Relaxed structures: Sc2Rh4Cu2B

One point defect at a time was put into Sc2Rh4Cu2B: Sc-on-Cu antisite; Sc-on-Rh antisite. The perfect cell has 36 atoms. Its lattice was held, and the atoms relaxed.

A neutral Sc-on-Cu antisite in Sc2Rh4Cu2B (I4/mmm), 36-atom cell, relaxed in r2SCAN:
{"group": "I4mm", "cell": {"a": 8.09, "c": 14.954}, "sites": [["B", "2a", 0, 0, 0.4985], ["B", "2a", 0, 0, 0.9889], ["B", "4b", 0, 0.5, 0.2487], ["Cu", "2a", 0, 0, 0.3639], ["Cu", "2a", 0, 0, 0.6346], ["Cu", "2a", 0, 0, 0.8597], ["Cu", "4b", 0, 0.5, 0.1148], ["Cu", "4b", 0, 0.5, 0.3852], ["Rh", "8d", 0, 0.2471, 0.7507], ["Rh", "8d", 0, 0.2507, 0.252], ["Rh", "8d", 0, 0.253, 0.0016], ["Rh", "8d", 0, 0.2535, 0.4984], ["Sc", "2a", 0, 0, 0.1456], ["Sc", "8c", 0.2392, 0.2392, 0.624], ["Sc", "8c", 0.2483, 0.2483, 0.8761]]}

A neutral Sc-on-Cu antisite in Sc2Rh4Cu2B (I4/mmm), 36-atom cell, relaxed in PBEsol:
{"group": "I4mm", "cell": {"a": 8.029, "c": 14.93}, "sites": [["B", "2a", 0, 0, 0.4984], ["B", "2a", 0, 0, 0.9894], ["B", "4b", 0, 0.5, 0.2489], ["Cu", "2a", 0, 0, 0.3644], ["Cu", "2a", 0, 0, 0.634], ["Cu", "2a", 0, 0, 0.8604], ["Cu", "4b", 0, 0.5, 0.1154], ["Cu", "4b", 0, 0.5, 0.3846], ["Rh", "8d", 0, 0.2462, 0.7506], ["Rh", "8d", 0, 0.2497, 0.2519], ["Rh", "8d", 0, 0.254, 0.0015], ["Rh", "8d", 0, 0.2545, 0.4986], ["Sc", "2a", 0, 0, 0.1447], ["Sc", "8c", 0.2395, 0.2395, 0.6241], ["Sc", "8c", 0.2483, 0.2483, 0.8761]]}

A neutral Sc-on-Rh antisite in Sc2Rh4Cu2B (I4/mmm), 36-atom cell, relaxed in r2SCAN:
{"group": "Imm2", "cell": {"a": 8.09, "b": 14.954, "c": 8.09}, "sites": [["B", "2a", 0, 0, 0.0325], ["B", "2b", 0, 0.5, 0.0052], ["B", "4d", 0, 0.255, 0.4982], ["Cu", "4d", 0, 0.1216, 0.4994], ["Cu", "4d", 0, 0.1334, 0.9928], ["Cu", "4d", 0, 0.3646, 0.9922], ["Cu", "4d", 0, 0.3884, 0.5061], ["Rh", "2a", 0, 0, 0.2749], ["Rh", "2b", 0, 0.5, 0.2569], ["Rh", "2b", 0, 0.5, 0.7505], ["Rh", "4c", 0.2446, 0, 0.5084], ["Rh", "4c", 0.2461, 0, 0.9938], ["Rh", "4d", 0, 0.2455, 0.243], ["Rh", "4d", 0, 0.247, 0.7501], ["Rh", "8e", 0.246, 0.249, 0.9973], ["Sc", "2a", 0, 0, 0.7348], ["Sc", "8e", 0.2308, 0.3666, 0.2483], ["Sc", "8e", 0.2496, 0.3751, 0.7486]]}

A neutral Sc-on-Rh antisite in Sc2Rh4Cu2B (I4/mmm), 36-atom cell, relaxed in PBEsol:
{"group": "Imm2", "cell": {"a": 8.029, "b": 14.93, "c": 8.029}, "sites": [["B", "2a", 0, 0, 0.0304], ["B", "2b", 0, 0.5, 0.0044], ["B", "4d", 0, 0.2546, 0.4985], ["Cu", "4d", 0, 0.1217, 0.4991], ["Cu", "4d", 0, 0.1329, 0.9938], ["Cu", "4d", 0, 0.3652, 0.9929], ["Cu", "4d", 0, 0.3875, 0.5055], ["Rh", "2a", 0, 0, 0.2745], ["Rh", "2b", 0, 0.5, 0.2572], ["Rh", "2b", 0, 0.5, 0.749], ["Rh", "4c", 0.2441, 0, 0.5078], ["Rh", "4c", 0.2477, 0, 0.9944], ["Rh", "4d", 0, 0.2459, 0.2425], ["Rh", "4d", 0, 0.2471, 0.7513], ["Rh", "8e", 0.2451, 0.2492, 0.9976], ["Sc", "2a", 0, 0, 0.7339], ["Sc", "8e", 0.2319, 0.3671, 0.2487], ["Sc", "8e", 0.2497, 0.375, 0.7485]]}

A neutral Sc-on-Rh antisite in Sc2Rh4Cu2B (I4/mmm), 36-atom cell, relaxed in r2SCAN+rVV10:
{"group": "Imm2", "cell": {"a": 8.065, "b": 14.898, "c": 8.065}, "sites": [["B", "2a", 0, 0, 0.032], ["B", "2b", 0, 0.5, 0.005], ["B", "4d", 0, 0.2549, 0.4982], ["Cu", "4d", 0, 0.1215, 0.4994], ["Cu", "4d", 0, 0.1334, 0.993], ["Cu", "4d", 0, 0.3647, 0.9924], ["Cu", "4d", 0, 0.3883, 0.5059], ["Rh", "2a", 0, 0, 0.2748], ["Rh", "2b", 0, 0.5, 0.257], ["Rh", "2b", 0, 0.5, 0.75], ["Rh", "4c", 0.2444, 0, 0.5082], ["Rh", "4c", 0.2467, 0, 0.994], ["Rh", "4d", 0, 0.2455, 0.2428], ["Rh", "4d", 0, 0.247, 0.7504], ["Rh", "8e", 0.2457, 0.2491, 0.9974], ["Sc", "2a", 0, 0, 0.7347], ["Sc", "8e", 0.2311, 0.3668, 0.2484], ["Sc", "8e", 0.2496, 0.3751, 0.7486]]}
